Computed properties of HfZrV4H8 (I-4)

HfZrV4H8 was derived from HfV2H4 (I41/a) by replacing 50% of the Hf by Zr in an ordered pattern.

Method
Structure relaxed by PBE in the program GPAW. Also run on that structure: r2SCAN (VASP). Relaxed separately: the machine-learned potential PET-OMat-S.

Computing times, on virtual CPUs of a shared server
Method | k-points | One run
PBE (GPAW) | 9×9×9 | 3 min on 4 CPUs
r2SCAN (VASP) | 9×9×9 | not given
PET-OMat-S | n/a | under 1 s on 1 CPU
One run is the wall time to compute the 14-atom cell from scratch, at fixed geometry with those k-points, plus any analysis of its bands, orbitals and charges, which differs between methods.

The density of states is a broadened average over interpolated bands, and can be 20% or more from the value at the Fermi level itself. The k-mesh alone can make changes of about 3% in the density of states, so its trend here is hardly resolved.

Properties
Property | PBE | PET-OMat-S | r2SCAN
Formation energy (eV/atom) | −0.322 | −0.332 | n/a
Volume per atom (Å³) | 8.32 | 8.29 | n/a
Bulk modulus (GPa) | n/a | 160 | n/a
Density of states within 0.4 eV of E_F (states/eV per atom) | 0.50 | n/a | 0.45

It has no band gap in PBE, and the states at the Fermi level are mainly V d.

Stability
At 0 K, PET-OMat-S finds no imaginary vibration at the zone centre.

Structure
data_HfZrV4H8
_symmetry_space_group_name_H-M 'I-4'
_symmetry_Int_Tables_number 82
_cell_length_a 5.439
_cell_length_b 5.439
_cell_length_c 7.871
_cell_angle_alpha 90
_cell_angle_beta 90
_cell_angle_gamma 90
loop_
_atom_site_label
_atom_site_fract_x
_atom_site_fract_y
_atom_site_fract_z
H1 0.3145 0.1839 0.061
H2 0.1783 0.1823 0.3107
V1 0.0016 0.7488 0.1247
Zr1 0.5 0 0.25
Hf1 0 0 0.5